Relaxed structures: Pb2ZrTiO6

In Pb2ZrTiO6, every Pb atom was replaced by Sr or Sn. Each began in the structure of Pb2ZrTiO6, and the atoms and the lattice relaxed within its symmetry.

Sn2ZrTiO6 (P4mm), unstable to distortion according to a learned potential, relaxed in PBEsol (VASP):
{"group": "P4mm", "cell": {"a": 3.924, "c": 8.686}, "sites": [["O", "1b", 0.5, 0.5, 0.0208], ["O", "1b", 0.5, 0.5, 0.4888], ["O", "2c", 0, 0.5, 0.2442], ["O", "2c", 0, 0.5, 0.7251], ["Sn", "1a", 0, 0, 0.0908], ["Sn", "1a", 0, 0, 0.5639], ["Ti", "1b", 0.5, 0.5, 0.288], ["Zr", "1b", 0.5, 0.5, 0.7993]]}
